Relaxed structures: CsPbBr3

Superlattices of CsPbBr3 and CsCdBr3 were built with (001) interfaces. Each has n planes of Pb and then n of Cd, and n was varied. Each stands free: its atoms and lattice relaxed, so the two kinds of layer share one in-plane lattice. The two pure crystals are given unstrained, in the same structure.

Cs2CdPbBr6 (P4/mmm), 1 + 1 superlattice, unstable to distortion according to a learned potential, relaxed in r2SCAN (VASP):
{"group": "P4/mmm", "cell": {"a": 5.8, "c": 11.34}, "sites": [["Br", "2e", 0, 0.5, 0.5], ["Br", "2f", 0, 0.5, 0], ["Br", "2h", 0.5, 0.5, 0.2359], ["Cd", "1c", 0.5, 0.5, 0], ["Cs", "2g", 0, 0, 0.2342], ["Pb", "1d", 0.5, 0.5, 0.5]]}

Cs2CdPbBr6 (P4/mmm), 1 + 1 superlattice, unstable to distortion according to a learned potential, relaxed in PBEsol (VASP):
{"group": "P4/mmm", "cell": {"a": 5.74, "c": 11.217}, "sites": [["Br", "2e", 0, 0.5, 0.5], ["Br", "2f", 0, 0.5, 0], ["Br", "2h", 0.5, 0.5, 0.2361], ["Cd", "1c", 0.5, 0.5, 0], ["Cs", "2g", 0, 0, 0.232], ["Pb", "1d", 0.5, 0.5, 0.5]]}

Cs2CdPbBr6 (P4/mmm), 1 + 1 superlattice, unstable to distortion according to a learned potential, relaxed in PBEsol+D3 (SIESTA):
{"group": "P4/mmm", "cell": {"a": 5.657, "c": 11.091}, "sites": [["Br", "2e", 0, 0.5, 0.5], ["Br", "2f", 0, 0.5, 0], ["Br", "2h", 0.5, 0.5, 0.2369], ["Cd", "1c", 0.5, 0.5, 0], ["Cs", "2g", 0, 0, 0.2366], ["Pb", "1d", 0.5, 0.5, 0.5]]}

Cs2CdPbBr6 (P4/mmm), 2 + 2 superlattice, unstable to distortion according to a learned potential, relaxed in r2SCAN (VASP):
{"group": "P4/mmm", "cell": {"a": 5.795, "c": 22.719}, "sites": [["Br", "1c", 0.5, 0.5, 0], ["Br", "1d", 0.5, 0.5, 0.5], ["Br", "2h", 0.5, 0.5, 0.2365], ["Br", "4i", 0, 0.5, 0.1186], ["Br", "4i", 0, 0.5, 0.3724], ["Cd", "2h", 0.5, 0.5, 0.119], ["Cs", "1a", 0, 0, 0], ["Cs", "1b", 0, 0, 0.5], ["Cs", "2g", 0, 0, 0.2343], ["Pb", "2h", 0.5, 0.5, 0.3698]]}

Cs2CdPbBr6 (P4/mmm), 2 + 2 superlattice, unstable to distortion according to a learned potential, relaxed in PBEsol (VASP):
{"group": "P4/mmm", "cell": {"a": 5.734, "c": 22.483}, "sites": [["Br", "1c", 0.5, 0.5, 0], ["Br", "1d", 0.5, 0.5, 0.5], ["Br", "2h", 0.5, 0.5, 0.2367], ["Br", "4i", 0, 0.5, 0.1183], ["Br", "4i", 0, 0.5, 0.3751], ["Cd", "2h", 0.5, 0.5, 0.1191], ["Cs", "1a", 0, 0, 0], ["Cs", "1b", 0, 0, 0.5], ["Cs", "2g", 0, 0, 0.2321], ["Pb", "2h", 0.5, 0.5, 0.3702]]}

Cs2CdPbBr6 (P4/mmm), 2 + 2 superlattice, unstable to distortion according to a learned potential, relaxed in PBEsol+D3 (SIESTA):
{"group": "P4/mmm", "cell": {"a": 5.652, "c": 22.214}, "sites": [["Br", "1c", 0.5, 0.5, 0], ["Br", "1d", 0.5, 0.5, 0.5], ["Br", "2h", 0.5, 0.5, 0.2375], ["Br", "4i", 0, 0.5, 0.1197], ["Br", "4i", 0, 0.5, 0.3734], ["Cd", "2h", 0.5, 0.5, 0.1192], ["Cs", "1a", 0, 0, 0], ["Cs", "1b", 0, 0, 0.5], ["Cs", "2g", 0, 0, 0.2377], ["Pb", "2h", 0.5, 0.5, 0.3692]]}

CsCdBr3 (Pm-3m), relaxed in PBEsol+D3 (SIESTA):
{"group": "Pm-3m", "cell": {"a": 5.423}, "sites": [["Br", "3c", 0, 0.5, 0.5], ["Cd", "1b", 0.5, 0.5, 0.5], ["Cs", "1a", 0, 0, 0]]}
